Relaxed structures: Au2O3

In Au2O3, every Au atom was replaced by Al, In or Sb. Each began in the structure of Au2O3, and the atoms and the lattice relaxed within its symmetry.

Al2O3 (Fdd2), relaxed in PBE:
{"group": "Fdd2", "cell": {"a": 9.097, "b": 13.725, "c": 2.757}, "sites": [["Al", "16b", 0.1197, 0.1982, 0.5051], ["O", "8a", 0, 0, 0.7075], ["O", "16b", 0.0165, 0.3289, 0.5446]]}

In2O3 (Fdd2), relaxed in PBE (doubtful):
{"group": "Fdd2", "cell": {"a": 10.491, "b": 15.139, "c": 3.219}, "sites": [["In", "16b", 0.1192, 0.3057, 0.9873], ["O", "8a", 0, 0, 0.3004], ["O", "16b", 0.0186, 0.1717, 0.9589]]}

Sb2O3 (Fdd2), relaxed in PBE (doubtful):
{"group": "Fdd2", "cell": {"a": 9.577, "b": 22.291, "c": 5.016}, "sites": [["O", "8a", 0, 0, 0.5747], ["O", "16b", 0.0321, 0.2835, 0.4653], ["Sb", "16b", 0.0909, 0.2086, 0.6509]]}

Sb2O3 (Fdd2), held on the lattice of Au2O3, relaxed in PBE (doubtful):
{"group": "Fdd2", "cell": {"a": 10.587, "b": 12.967, "c": 4.057}, "sites": [["O", "8a", 0, 0, 0.3859], ["O", "16b", 0.0011, 0.1828, 0.9967], ["Sb", "16b", 0.1029, 0.3124, 0.9069]]}
